Crystal record: Pd4AuAgSn4 (Pm)

The starting structure is that of Pd2AuSn2 (P3m1), with half of the Au replaced by Ag in one ordered arrangement.

Method
The geometry is from r2SCAN (VASP, 450 eV cutoff) under symmetry constraints. Values from LDA (GPAW), the machine-learned potential PET-OMat-S and revTPSS (VASP) follow a separate relaxation.

Computing times, on virtual CPUs of a shared server
Method | k-points | One run
r2SCAN (VASP) | 6×7×4 | not given
r2SCAN (GPAW) | 6×7×4 | 4.2 min on 8 CPUs
LDA (GPAW) | 6×7×4 | 1.9 min on 8 CPUs
revTPSS (VASP) | 6×7×4 | not given
PET-OMat-S | n/a | under 1 s on 1 CPU
One run is the wall time to compute the 10-atom cell from scratch, at fixed geometry with those k-points, plus any analysis of its bands, orbitals and charges, which differs between methods.

The density of states is a broadened average over interpolated bands, and can be 20% or more from the value at the Fermi level itself. The k-mesh alone can make changes of about 3% in the density of states, so its trend here is hardly resolved.

Structure
The crystal is monoclinic (Pm). Its primitive cell in POSCAR format:
Pd4AuAgSn4
1.0
5.6416 0 0.0255
0 4.4981 0
0.0356 0 7.703
Pd Ag Sn Au
4 1 4 1
Direct
0.2131 0 0.8337
0.4993 0.5 0.6659
0.2317 0.5 0.3341
0.4911 0 0.1576
0.9869 0.5 0.6671
0.7295 0 0.8337
0.3143 0.5 0.9972
0.7362 0.5 0.3309
0.3194 0 0.5
0.9785 0 0.1798

Properties
Formation energy (eV/atom): r2SCAN gives −0.346, LDA gives −0.403, PET-OMat-S gives −0.381, revTPSS gives −0.446
Bulk modulus (GPa): PET-OMat-S gives 98
Density of states within 0.4 eV of E_F (states/eV per atom): r2SCAN gives 0.32, LDA gives 0.32, revTPSS gives 0.33

Stability
At 0 K, PET-OMat-S finds no imaginary vibration in a supercell of 80 atoms.